Relaxed structures: Mg2ScTaO6

One point defect at a time was put into Mg2ScTaO6: O vacancy (site 2 of 2); Sc vacancy. The perfect cell has 40 atoms. Its lattice was held, and the atoms relaxed.

Mg2ScTaO6 (R3), relaxed in HSE06:
{"group": "R3", "cell": {"a": 5.2, "c": 14.043}, "sites": [["Mg", "3a", 0, 0, 0.5012], ["Mg", "3a", 0, 0, 0], ["O", "9b", 0.0056, 0.7085, 0.8905], ["O", "9b", 0.0104, 0.3669, 0.0613], ["Sc", "3a", 0, 0, 0.2879], ["Ta", "3a", 0, 0, 0.7926]]}

Mg2ScTaO6 (R3), relaxed in r2SCAN+D3(BJ):
{"group": "R3", "cell": {"a": 5.184, "c": 13.999}, "sites": [["Mg", "3a", 0, 0, 0.0003], ["Mg", "3a", 0, 0, 0.4995], ["O", "9b", 0.0323, 0.3452, 0.2718], ["O", "9b", 0.0401, 0.6699, 0.7757], ["Sc", "3a", 0, 0, 0.7127], ["Ta", "3a", 0, 0, 0.2077]]}

A neutral O vacancy (site 2 of 2) in Mg2ScTaO6 (R3), 40-atom cell, relaxed in HSE06:
39
Lattice="-5.2001 -3.0023 4.681 5.2001 -3.0023 4.681 0 6.0045 4.681" pbc="T T T"
Mg 0.001 -0.001 0.013
Mg -2.586 -1.504 2.362
Mg 2.606 -1.505 2.366
Mg -0.008 2.999 2.355
O 0.745 -1.683 3.134
O -1.819 0.199 3.147
O 1.066 1.471 3.139
Sc 0.002 -0.007 4.036
Mg -0.026 -2.987 4.67
Mg 2.609 1.484 4.681
O -3.317 -3.06 5.548
O 1.858 -3.042 5.527
O -0.906 -1.342 5.535
O 4.295 -1.347 5.545
O -3.579 -0.104 5.54
O 1.617 -0.111 5.528
O -0.705 1.459 5.534
O 1.72 3.115 5.567
O -1.03 4.432 5.576
Ta -2.599 -1.5 6.45
Ta 2.587 -1.505 6.443
Ta 0.026 2.993 6.425
Mg 0.007 0.039 7.065
O 0.751 -4.671 7.825
O -1.809 -2.817 7.824
O 1.064 -1.523 7.819
O -1.862 -0.173 7.827
O 3.327 -0.146 7.821
O -4.413 1.684 7.831
O -1.529 2.963 7.826
O 3.676 2.979 7.832
Sc 0.004 -3.005 8.721
Sc -2.587 1.506 8.716
Sc 2.624 1.516 8.738
Mg 2.598 -1.496 9.353
O -0.713 -1.55 10.225
O 1.69 0.155 10.204
O -0.982 1.394 10.226
Ta 0.006 -0.001 11.132

A neutral O vacancy (site 2 of 2) in Mg2ScTaO6 (R3), 40-atom cell, relaxed in PBEsol:
39
Lattice="-5.2005 -3.0025 4.6724 5.2005 -3.0025 4.6724 0 6.005 4.6724" pbc="T T T"
Mg 0.004 0.004 0.015
Mg -2.593 -1.503 2.362
Mg 2.607 -1.505 2.361
Mg -0.007 2.996 2.351
O 0.741 -1.682 3.128
O -1.815 0.199 3.146
O 1.065 1.465 3.137
Sc 0.002 -0.009 4.026
Mg 2.609 1.482 4.675
O -3.313 -3.066 5.535
O 1.86 -3.049 5.515
O -0.901 -1.34 5.521
O 4.297 -1.343 5.532
O -3.585 -0.105 5.528
O 1.609 -0.107 5.519
O -0.704 1.457 5.52
O 1.728 3.115 5.56
O -1.037 4.435 5.566
Ta -2.594 -1.5 6.434
Ta 2.585 -1.507 6.428
Ta 0.023 3.003 6.399
Mg 0.013 0.053 7.063
O 0.747 -4.669 7.816
O -1.805 -2.818 7.814
O 1.062 -1.525 7.81
O -1.864 -0.171 7.817
O 3.325 -0.142 7.811
O -4.411 1.683 7.821
O -1.533 2.958 7.81
O 3.674 2.975 7.822
Sc 0.003 -3.004 8.701
Sc -2.588 1.506 8.696
Sc 2.63 1.516 8.719
Mg 2.598 -1.497 9.34
Mg -0.025 3.011 9.329
O -0.711 -1.556 10.204
O 1.693 0.16 10.183
O -0.988 1.394 10.205
Ta 0.005 -0.003 11.108

A neutral O vacancy (site 2 of 2) in Mg2ScTaO6 (R3), 40-atom cell, relaxed in r2SCAN:
39
Lattice="-5.2003 -3.0024 4.6846 5.2003 -3.0024 4.6846 0 6.0048 4.6846" pbc="T T T"
Mg 0 -0.003 0.01
Mg -2.587 -1.507 2.357
Mg 2.608 -1.503 2.358
O 0.754 -1.686 3.141
O 1.064 1.478 3.146
O -1.824 0.193 3.154
Sc 0.002 -0.008 4.032
Mg -0.029 -2.986 4.668
O 1.849 -3.045 5.535
O -0.901 -1.345 5.541
O -3.579 -0.097 5.547
O 1.617 -0.103 5.537
O -0.71 1.454 5.543
O -3.323 -3.063 5.556
O 4.3 -1.351 5.552
O 1.731 3.11 5.575
O -1.031 4.438 5.586
Ta 2.587 -1.507 6.445
Ta 0.03 2.994 6.425
Ta -2.599 -1.499 6.451
Mg 5.191 -0.003 7.035
Mg 0.005 0.038 7.056
O 0.757 -4.673 7.836
O -1.813 -2.821 7.834
O 1.06 -1.515 7.829
O -1.854 -0.174 7.836
O 3.333 -0.148 7.832
O -4.419 1.679 7.842
O -1.531 2.968 7.837
O 3.674 2.986 7.842
Sc 0.005 -3.005 8.722
Sc -2.588 1.505 8.718
Sc 2.622 1.517 8.739
Mg -2.589 -1.519 9.364
Mg 2.6 -1.495 9.358
O -0.719 -1.553 10.236
O 1.696 0.15 10.217
O -0.98 1.402 10.236
Ta 0.005 -0.001 11.138

A neutral O vacancy (site 2 of 2) in Mg2ScTaO6 (R3), 40-atom cell, relaxed in r2SCAN+D3(BJ):
39
Lattice="-5.1842 -2.9931 4.6662 5.1842 -2.9931 4.6662 0 5.9862 4.6662" pbc="T T T"
Mg -0.002 -0.004 0.01
Mg -2.58 -1.503 2.344
Mg 2.601 -1.497 2.347
O 0.756 -1.683 3.131
O -1.822 0.189 3.143
O 1.06 1.478 3.136
Sc 0.002 -0.008 4.016
Mg -0.029 -2.978 4.649
O -3.317 -3.057 5.534
O 1.838 -3.04 5.512
O -0.893 -1.343 5.52
O 4.291 -1.349 5.53
O -3.569 -0.091 5.526
O 1.611 -0.097 5.516
O -0.711 1.446 5.521
O 1.732 3.099 5.553
O -1.029 4.427 5.563
Ta -2.59 -1.494 6.424
Ta 2.578 -1.503 6.418
Ta 0.03 2.985 6.398
Mg 0.007 0.044 7.03
Mg 5.175 -0.004 7.005
O 0.759 -4.66 7.808
O -1.81 -2.815 7.806
O 1.056 -1.505 7.801
O -1.844 -0.175 7.807
O 3.326 -0.149 7.802
O -4.408 1.67 7.813
O -1.527 2.962 7.807
O 3.661 2.981 7.813
Sc 0.005 -2.996 8.687
Sc -2.581 1.499 8.684
Sc 2.606 1.513 8.699
Mg -2.581 -1.515 9.327
Mg 2.593 -1.49 9.322
O -0.72 -1.552 10.196
O 1.694 0.149 10.175
O -0.977 1.403 10.195
Ta 0.005 -0.002 11.093

A neutral Sc vacancy in Mg2ScTaO6 (R3), 40-atom cell, spin-polarized, relaxed in HSE06:
{"group": "R3", "cell": {"a": 10.4, "c": 14.043}, "sites": [["Mg", "3a", 0, 0, 0.4835], ["Mg", "3a", 0, 0, 0.9994], ["Mg", "9b", 0.0048, 0.5054, 0.4986], ["Mg", "9b", 0.0068, 0.5052, 0.001], ["O", "9b", 0.0009, 0.647, 0.8926], ["O", "9b", 0.0162, 0.2058, 0.2292], ["O", "9b", 0.017, 0.8446, 0.7271], ["O", "9b", 0.0178, 0.3468, 0.7267], ["O", "9b", 0.1483, 0.0043, 0.8894], ["O", "9b", 0.1592, 0.4724, 0.223], ["O", "9b", 0.1609, 0.6744, 0.7315], ["O", "9b", 0.1648, 0.1596, 0.4013], ["Sc", "9b", 0.0001, 0.5, 0.2871], ["Ta", "3a", 0, 0, 0.791], ["Ta", "9b", 0.1648, 0.8277, 0.1218]]}

A neutral Sc vacancy in Mg2ScTaO6 (R3), 40-atom cell, spin-polarized, relaxed in PBEsol:
{"group": "R3", "cell": {"a": 10.401, "c": 14.017}, "sites": [["Mg", "3a", 0, 0, 0.4802], ["Mg", "3a", 0, 0, 0.9976], ["Mg", "9b", 0.0042, 0.5024, 0.5003], ["Mg", "9b", 0.0082, 0.5062, 0.0018], ["O", "9b", 0.0013, 0.6489, 0.8929], ["O", "9b", 0.0176, 0.8442, 0.7266], ["O", "9b", 0.0183, 0.3467, 0.7262], ["O", "9b", 0.0209, 0.2147, 0.2291], ["O", "9b", 0.1489, 0.0063, 0.8891], ["O", "9b", 0.1609, 0.4749, 0.2236], ["O", "9b", 0.1635, 0.6767, 0.7309], ["O", "9b", 0.1659, 0.1589, 0.4021], ["Sc", "9b", 0.1664, 0.8329, 0.6203], ["Ta", "3a", 0, 0, 0.7895], ["Ta", "9b", 0.0015, 0.5042, 0.7885]]}

A neutral Sc vacancy in Mg2ScTaO6 (R3), 40-atom cell, spin-polarized, relaxed in r2SCAN:
{"group": "R3", "cell": {"a": 10.401, "c": 14.054}, "sites": [["Mg", "3a", 0, 0, 0.4826], ["Mg", "3a", 0, 0, 0.9987], ["Mg", "9b", 0.0043, 0.5043, 0.4987], ["Mg", "9b", 0.0075, 0.5057, 0.0008], ["O", "9b", 0.0015, 0.648, 0.8928], ["O", "9b", 0.0164, 0.8437, 0.7272], ["O", "9b", 0.0172, 0.3459, 0.7269], ["O", "9b", 0.0173, 0.208, 0.2292], ["O", "9b", 0.1482, 0.0038, 0.8897], ["O", "9b", 0.1607, 0.474, 0.2234], ["O", "9b", 0.1622, 0.6752, 0.7315], ["O", "9b", 0.1649, 0.1594, 0.4014], ["Sc", "9b", 0, 0.5001, 0.2868], ["Ta", "3a", 0, 0, 0.7904], ["Ta", "9b", 0.1642, 0.8287, 0.1216]]}

A neutral Sc vacancy in Mg2ScTaO6 (R3), 40-atom cell, spin-polarized, relaxed in r2SCAN+D3(BJ):
{"group": "R3", "cell": {"a": 10.368, "c": 13.999}, "sites": [["Mg", "3a", 0, 0, 0.483], ["Mg", "3a", 0, 0, 0.9987], ["Mg", "9b", 0.004, 0.5042, 0.4986], ["Mg", "9b", 0.0074, 0.5056, 0.0008], ["O", "9b", 0.0017, 0.6482, 0.8928], ["O", "9b", 0.0161, 0.8431, 0.7271], ["O", "9b", 0.0169, 0.207, 0.2295], ["O", "9b", 0.0171, 0.3451, 0.7271], ["O", "9b", 0.148, 0.0032, 0.8899], ["O", "9b", 0.1614, 0.4745, 0.2235], ["O", "9b", 0.1626, 0.6755, 0.7314], ["O", "9b", 0.1645, 0.1591, 0.401], ["Sc", "9b", 0.0001, 0.5001, 0.2867], ["Ta", "3a", 0, 0, 0.7903], ["Ta", "9b", 0.1643, 0.8286, 0.1215]]}
